Relaxed structures: SrY2O4

The amount of Na in SrY2O4 was varied, by putting it in place of one Sr atom in cells of 70, 42 and 28 atoms. In each cell the atoms and the lattice relaxed.

SrY2O4 (Cmcm), relaxed in r2SCAN+D3(BJ):
{"group": "Cmcm", "cell": {"a": 3.353, "b": 11.119, "c": 11.053}, "sites": [["O", "4a", 0, 0, 0], ["O", "4c", 0, 0.4548, 0.75], ["O", "8f", 0, 0.2647, 0.109], ["Sr", "4c", 0, 0.1131, 0.75], ["Y", "8f", 0, 0.367, 0.5727]]}

SrY2O4 (Cmcm), relaxed in r2SCANh:
{"group": "Cmcm", "cell": {"a": 3.358, "b": 11.132, "c": 11.077}, "sites": [["O", "4a", 0, 0, 0], ["O", "4c", 0, 0.4545, 0.75], ["O", "8f", 0, 0.2645, 0.1085], ["Sr", "4c", 0, 0.1128, 0.75], ["Y", "8f", 0, 0.3669, 0.5727]]}

SrY2O4 (Cmcm), relaxed in HSE06:
{"group": "Cmcm", "cell": {"a": 3.358, "b": 11.13, "c": 11.085}, "sites": [["O", "4a", 0, 0, 0], ["O", "4c", 0, 0.4543, 0.75], ["O", "8f", 0, 0.2642, 0.1081], ["Sr", "4c", 0, 0.1121, 0.75], ["Y", "8f", 0, 0.3667, 0.5726]]}

Na substituting for Sr in SrY2O4 (Cmcm), 10% Na, spin-polarized, relaxed in r2SCAN:
{"group": "Amm2", "cell": {"a": 11.062, "b": 16.817, "c": 11.165}, "sites": [["Na", "2b", 0.5, 0, 0.6994], ["O", "2a", 0, 0, 0.1447], ["O", "2b", 0.5, 0, 0.0573], ["O", "4c", 0.1422, 0, 0.8645], ["O", "4c", 0.2403, 0, 0.5962], ["O", "4c", 0.3582, 0, 0.3352], ["O", "4d", 0, 0.1011, 0.6473], ["O", "4d", 0, 0.1998, 0.1454], ["O", "4e", 0.5, 0.0991, 0.5517], ["O", "4e", 0.5, 0.2018, 0.0564], ["O", "8f", 0.1404, 0.2006, 0.8653], ["O", "8f", 0.1405, 0.1, 0.3637], ["O", "8f", 0.2494, 0.1992, 0.6006], ["O", "8f", 0.2503, 0.1004, 0.1001], ["O", "8f", 0.3571, 0.1025, 0.8373], ["O", "8f", 0.3581, 0.1995, 0.3365], ["Sr", "2a", 0, 0, 0.4894], ["Sr", "4d", 0, 0.1, 0.9869], ["Sr", "4d", 0, 0.1998, 0.4879], ["Sr", "4e", 0.5, 0.1013, 0.2137], ["Sr", "4e", 0.5, 0.1936, 0.7136], ["Y", "4c", 0.1785, 0, 0.2305], ["Y", "4c", 0.3276, 0, 0.9618], ["Y", "8f", 0.1777, 0.2, 0.2331], ["Y", "8f", 0.1781, 0.0998, 0.7331], ["Y", "8f", 0.3227, 0.099, 0.4684], ["Y", "8f", 0.3227, 0.2008, 0.9687]]}

Na substituting for Sr in SrY2O4 (Cmcm), 10% Na, spin-polarized, relaxed in PBEsol:
{"group": "Amm2", "cell": {"a": 10.976, "b": 16.715, "c": 11.101}, "sites": [["Na", "2b", 0.5, 0, 0.6997], ["O", "2a", 0, 0, 0.144], ["O", "2b", 0.5, 0, 0.0582], ["O", "4c", 0.1419, 0, 0.8643], ["O", "4c", 0.2399, 0, 0.596], ["O", "4c", 0.3585, 0, 0.3355], ["O", "4d", 0, 0.1012, 0.6466], ["O", "4d", 0, 0.1998, 0.1446], ["O", "4e", 0.5, 0.0995, 0.5518], ["O", "4e", 0.5, 0.2018, 0.0573], ["O", "8f", 0.14, 0.2006, 0.865], ["O", "8f", 0.1401, 0.1, 0.3633], ["O", "8f", 0.2492, 0.1992, 0.6006], ["O", "8f", 0.2504, 0.1003, 0.1001], ["O", "8f", 0.3574, 0.1025, 0.8377], ["O", "8f", 0.3584, 0.1995, 0.3367], ["Sr", "2a", 0, 0, 0.4899], ["Sr", "4d", 0, 0.1, 0.9873], ["Sr", "4d", 0, 0.1998, 0.4882], ["Sr", "4e", 0.5, 0.1014, 0.2134], ["Sr", "4e", 0.5, 0.1937, 0.7131], ["Y", "4c", 0.1787, 0, 0.2307], ["Y", "4c", 0.3274, 0, 0.962], ["Y", "8f", 0.1778, 0.1999, 0.2331], ["Y", "8f", 0.1782, 0.0998, 0.7332], ["Y", "8f", 0.3223, 0.099, 0.4682], ["Y", "8f", 0.3225, 0.2009, 0.9686]]}

Na substituting for Sr in SrY2O4 (Cmcm), 10% Na, spin-polarized, relaxed in r2SCAN+D3(BJ):
{"group": "Amm2", "cell": {"a": 11.012, "b": 16.764, "c": 11.137}, "sites": [["Na", "2b", 0.5, 0, 0.7007], ["O", "2a", 0, 0, 0.1445], ["O", "2b", 0.5, 0, 0.0578], ["O", "4c", 0.1418, 0, 0.8646], ["O", "4c", 0.24, 0, 0.596], ["O", "4c", 0.3586, 0, 0.3351], ["O", "4d", 0, 0.1012, 0.6471], ["O", "4d", 0, 0.1998, 0.1451], ["O", "4e", 0.5, 0.0989, 0.5523], ["O", "4e", 0.5, 0.2018, 0.0567], ["O", "8f", 0.1401, 0.2005, 0.8653], ["O", "8f", 0.1401, 0.1, 0.3638], ["O", "8f", 0.2494, 0.1993, 0.6006], ["O", "8f", 0.2504, 0.1004, 0.1], ["O", "8f", 0.3577, 0.1024, 0.8371], ["O", "8f", 0.3586, 0.1995, 0.3364], ["Sr", "2a", 0, 0, 0.4892], ["Sr", "4d", 0, 0.0999, 0.9866], ["Sr", "4d", 0, 0.1998, 0.4876], ["Sr", "4e", 0.5, 0.1013, 0.2139], ["Sr", "4e", 0.5, 0.1938, 0.7137], ["Y", "4c", 0.1786, 0, 0.2304], ["Y", "4c", 0.3277, 0, 0.962], ["Y", "8f", 0.1777, 0.2, 0.233], ["Y", "8f", 0.1782, 0.0997, 0.733], ["Y", "8f", 0.3227, 0.2008, 0.9686], ["Y", "8f", 0.3227, 0.0989, 0.4685]]}

Na substituting for Sr in SrY2O4 (Cmcm), 16.7% Na, spin-polarized, relaxed in r2SCAN:
{"group": "Amm2", "cell": {"a": 11.026, "b": 10.092, "c": 11.181}, "sites": [["Na", "2a", 0, 0, 0.4337], ["O", "2a", 0, 0, 0.7923], ["O", "2b", 0.5, 0, 0.8784], ["O", "4c", 0.1427, 0, 0.0699], ["O", "4c", 0.2607, 0, 0.3301], ["O", "4c", 0.3579, 0, 0.5976], ["O", "4d", 0, 0.1658, 0.2861], ["O", "4e", 0.5, 0.1694, 0.3805], ["O", "8f", 0.143, 0.171, 0.5711], ["O", "8f", 0.25, 0.167, 0.8336], ["O", "8f", 0.3608, 0.1665, 0.0976], ["Sr", "2b", 0.5, 0, 0.2239], ["Sr", "4d", 0, 0.1733, 0.9475], ["Sr", "4e", 0.5, 0.1661, 0.7209], ["Y", "4c", 0.1719, 0, 0.6963], ["Y", "4c", 0.3211, 0, 0.9639], ["Y", "8f", 0.1778, 0.1649, 0.2029], ["Y", "8f", 0.3217, 0.166, 0.4662]]}

Na substituting for Sr in SrY2O4 (Cmcm), 16.7% Na, spin-polarized, relaxed in PBEsol:
{"group": "Amm2", "cell": {"a": 10.948, "b": 10.03, "c": 11.113}, "sites": [["Na", "2a", 0, 0, 0.4341], ["O", "2a", 0, 0, 0.7931], ["O", "2b", 0.5, 0, 0.8777], ["O", "4c", 0.1421, 0, 0.0701], ["O", "4c", 0.261, 0, 0.3301], ["O", "4c", 0.3582, 0, 0.5976], ["O", "4d", 0, 0.1663, 0.2863], ["O", "4e", 0.5, 0.1695, 0.3797], ["O", "8f", 0.1428, 0.1709, 0.5714], ["O", "8f", 0.2501, 0.167, 0.8336], ["O", "8f", 0.361, 0.1664, 0.0974], ["Sr", "2b", 0.5, 0, 0.224], ["Sr", "4d", 0, 0.1734, 0.9472], ["Sr", "4e", 0.5, 0.1662, 0.7211], ["Y", "4c", 0.1722, 0, 0.6964], ["Y", "4c", 0.321, 0, 0.9641], ["Y", "8f", 0.1781, 0.165, 0.2028], ["Y", "8f", 0.3215, 0.1662, 0.4663]]}

Na substituting for Sr in SrY2O4 (Cmcm), 16.7% Na, spin-polarized, relaxed in r2SCAN+D3(BJ):
{"group": "Amm2", "cell": {"a": 10.98, "b": 10.059, "c": 11.149}, "sites": [["Na", "2a", 0, 0, 0.435], ["O", "2a", 0, 0, 0.7926], ["O", "2b", 0.5, 0, 0.8783], ["O", "4c", 0.1422, 0, 0.0697], ["O", "4c", 0.2608, 0, 0.33], ["O", "4c", 0.3582, 0, 0.5978], ["O", "4d", 0, 0.1653, 0.2868], ["O", "4e", 0.5, 0.1696, 0.3803], ["O", "8f", 0.1424, 0.1709, 0.5708], ["O", "8f", 0.2499, 0.167, 0.8334], ["O", "8f", 0.361, 0.1666, 0.0978], ["Sr", "2b", 0.5, 0, 0.2236], ["Sr", "4d", 0, 0.1732, 0.9477], ["Sr", "4e", 0.5, 0.166, 0.7205], ["Y", "4c", 0.1719, 0, 0.6963], ["Y", "4c", 0.321, 0, 0.9638], ["Y", "8f", 0.1777, 0.1649, 0.203], ["Y", "8f", 0.3215, 0.166, 0.4661]]}

Na substituting for Sr in SrY2O4 (Cmcm), 16.7% Na, spin-polarized, relaxed in r2SCANh:
{"group": "Amm2", "cell": {"a": 11.005, "b": 10.074, "c": 11.164}, "sites": [["Na", "2a", 0, 0, 0.4333], ["O", "2a", 0, 0, 0.7924], ["O", "2b", 0.5, 0, 0.8786], ["O", "4c", 0.1429, 0, 0.0701], ["O", "4c", 0.2606, 0, 0.3303], ["O", "4c", 0.3578, 0, 0.5976], ["O", "4d", 0, 0.1654, 0.2859], ["O", "4e", 0.5, 0.1696, 0.3803], ["O", "8f", 0.1436, 0.1715, 0.5713], ["O", "8f", 0.2502, 0.1671, 0.8335], ["O", "8f", 0.3611, 0.1659, 0.0977], ["Sr", "2b", 0.5, 0, 0.224], ["Sr", "4d", 0, 0.1737, 0.9477], ["Sr", "4e", 0.5, 0.1659, 0.721], ["Y", "4c", 0.1717, 0, 0.6957], ["Y", "4c", 0.3209, 0, 0.9632], ["Y", "8f", 0.1779, 0.1654, 0.2032], ["Y", "8f", 0.3219, 0.1658, 0.4663]]}

Na substituting for Sr in SrY2O4 (Cmcm), 16.7% Na, spin-polarized, relaxed in HSE06:
{"group": "Amm2", "cell": {"a": 11.015, "b": 10.077, "c": 11.165}, "sites": [["Na", "2a", 0, 0, 0.4316], ["O", "2a", 0, 0, 0.7921], ["O", "2b", 0.5, 0, 0.8786], ["O", "4c", 0.1436, 0, 0.0707], ["O", "4c", 0.2604, 0, 0.3307], ["O", "4c", 0.3575, 0, 0.5974], ["O", "4d", 0, 0.166, 0.2851], ["O", "4e", 0.5, 0.1694, 0.3802], ["O", "8f", 0.1445, 0.1717, 0.5719], ["O", "8f", 0.2504, 0.1672, 0.8337], ["O", "8f", 0.3611, 0.1654, 0.0973], ["Sr", "2b", 0.5, 0, 0.2248], ["Sr", "4d", 0, 0.1742, 0.9471], ["Sr", "4e", 0.5, 0.166, 0.7221], ["Y", "4c", 0.1716, 0, 0.6951], ["Y", "4c", 0.3209, 0, 0.9628], ["Y", "8f", 0.1781, 0.1657, 0.2033], ["Y", "8f", 0.3221, 0.1656, 0.4665]]}

Na substituting for Sr in SrY2O4 (Cmcm), 25% Na, spin-polarized, relaxed in r2SCAN:
28
Lattice="-1.6808 5.594 0 6.7252 0.0007 0 -3.3626 -0.0003 -11.0064" pbc="T T T"
Y -3.367 4.073 -10.152
Y 0.011 4.155 -10.213
O -1.642 2.669 -9.832
O 1.646 2.661 -9.835
Na 3.362 1.136 -8.255
Sr -0.003 1.291 -8.255
O -3.361 5.109 -8.255
O -0.006 5.084 -8.255
O -1.642 2.669 -6.678
O 1.646 2.661 -6.674
Y 3.358 4.074 -6.358
Y 0.011 4.155 -6.296
O 0 0.009 -5.496
O 1.682 5.551 -5.395
Y -1.689 1.461 -4.735
Y 1.687 1.485 -4.715
O -0.007 2.958 -4.28
O 3.367 2.95 -4.306
O 5.044 0.525 -2.755
Sr 1.682 4.35 -2.771
O 1.682 0.525 -2.748
Sr -1.68 4.35 -2.732
O 0.004 2.95 -1.198
O 3.356 2.959 -1.223
Y 1.673 1.462 -0.769
Y 5.049 1.485 -0.788
O -1.68 5.551 -0.108
O 3.362 0.01 -0.007

Na substituting for Sr in SrY2O4 (Cmcm), 25% Na, spin-polarized, relaxed in PBEsol:
28
Lattice="-1.6696 5.5588 0 6.6817 0.001 0 -3.3409 -0.0005 -10.9373" pbc="T T T"
Y 0.009 4.123 -10.16
Y -3.345 4.048 -10.098
O 1.636 2.645 -9.772
O -1.633 2.653 -9.77
Na 3.338 1.148 -8.203
Sr -0.003 1.285 -8.203
O -3.335 5.08 -8.203
O -0.014 5.053 -8.203
O 1.636 2.645 -6.634
O -1.633 2.653 -6.636
Y 3.337 4.049 -6.308
Y 0.009 4.123 -6.246
O -0.002 0.009 -5.459
O 1.673 5.514 -5.356
Y -1.672 1.456 -4.703
Y 1.679 1.476 -4.684
O 3.346 2.931 -4.277
O -0.004 2.938 -4.248
Sr 1.671 4.325 -2.757
O 1.668 0.514 -2.731
O 5.009 0.514 -2.738
Sr -1.67 4.324 -2.711
O 0.005 2.931 -1.192
O 3.336 2.939 -1.221
Y 1.669 1.456 -0.766
Y 5.02 1.477 -0.785
O -1.668 5.513 -0.113
O 3.339 0.009 -0.009

Na substituting for Sr in SrY2O4 (Cmcm), 25% Na, spin-polarized, relaxed in r2SCAN+D3(BJ):
28
Lattice="-1.6755 5.5782 0 6.7043 0.0007 0 -3.3521 -0.0003 -10.9563" pbc="T T T"
Y 0.011 4.142 -10.165
Y -3.358 4.064 -10.105
O 1.643 2.65 -9.783
O -1.639 2.659 -9.779
Na 3.351 1.149 -8.217
Sr -0.003 1.289 -8.217
O -3.355 5.103 -8.217
O -0.001 5.077 -8.217
O 1.643 2.65 -6.652
O -1.639 2.659 -6.655
Y 0.011 4.142 -6.269
Y 3.347 4.064 -6.33
O -0.001 0.008 -5.473
O 1.678 5.532 -5.369
Y -1.684 1.456 -4.714
Y 1.682 1.479 -4.696
O 3.357 2.944 -4.282
O -0.007 2.951 -4.259
Sr 1.677 4.334 -2.758
O 1.677 0.521 -2.736
O 5.029 0.522 -2.742
Sr -1.675 4.334 -2.72
O 0.005 2.943 -1.196
O 3.345 2.951 -1.219
Y 1.668 1.456 -0.764
Y 5.034 1.479 -0.783
O -1.675 5.532 -0.109
O 3.352 0.008 -0.005

Na substituting for Sr in SrY2O4 (Cmcm), 25% Na, spin-polarized, relaxed in r2SCANh:
28
Lattice="-1.6784 5.5868 0 6.7151 0.0005 0 -3.3576 -0.0002 -10.9832" pbc="T T T"
Y 0.014 4.155 -10.191
Y -3.364 4.068 -10.127
O -1.634 2.666 -9.808
O 1.64 2.662 -9.818
Na 3.36 1.127 -8.237
Sr -0.003 1.292 -8.237
O -3.353 5.105 -8.237
O -0.007 5.076 -8.237
O -1.634 2.666 -6.666
O 1.64 2.662 -6.657
Y 3.352 4.068 -6.348
Y 0.014 4.155 -6.284
O 0.002 0.009 -5.483
O 1.678 5.545 -5.386
Y -1.693 1.454 -4.722
Y 1.688 1.485 -4.707
O 3.364 2.943 -4.296
O -0.014 2.954 -4.278
Sr 1.679 4.346 -2.761
O 1.679 0.523 -2.743
O 5.037 0.523 -2.748
Sr -1.678 4.346 -2.731
O 0.006 2.943 -1.196
O 3.344 2.954 -1.213
Y 1.665 1.454 -0.77
Y 5.045 1.485 -0.784
O -1.68 5.545 -0.105
O 3.359 0.009 -0.009

Na substituting for Sr in SrY2O4 (Cmcm), 25% Na, spin-polarized, relaxed in HSE06:
28
Lattice="-1.7001 5.6109 0 6.7244 -0.0229 0 -3.3622 0.0114 -10.9301" pbc="T T T"
Y -3.414 4.117 -10.066
Y 0.017 4.178 -10.127
O 1.627 2.691 -9.772
O -1.675 2.669 -9.607
Na 3.408 1.118 -8.198
Sr 0.078 1.253 -8.198
O -3.348 5.146 -8.198
O 0.017 5.12 -8.198
O -1.675 2.669 -6.788
O 1.627 2.691 -6.623
Y 3.311 4.094 -6.329
Y 0.017 4.178 -6.269
O -0.002 0.01 -5.463
O 1.66 5.557 -5.375
Y -1.7 1.449 -4.671
Y 1.665 1.51 -4.699
O -0.06 2.943 -4.294
O 3.391 2.923 -4.32
O 1.673 0.506 -2.727
O 5.035 0.495 -2.738
Sr 1.65 4.349 -2.729
Sr -1.712 4.36 -2.736
O 3.302 2.931 -1.171
O 0.029 2.935 -1.145
Y 1.662 1.437 -0.794
Y 5.027 1.499 -0.766
O -1.703 5.568 -0.09
O 3.36 -0.002 -0.002
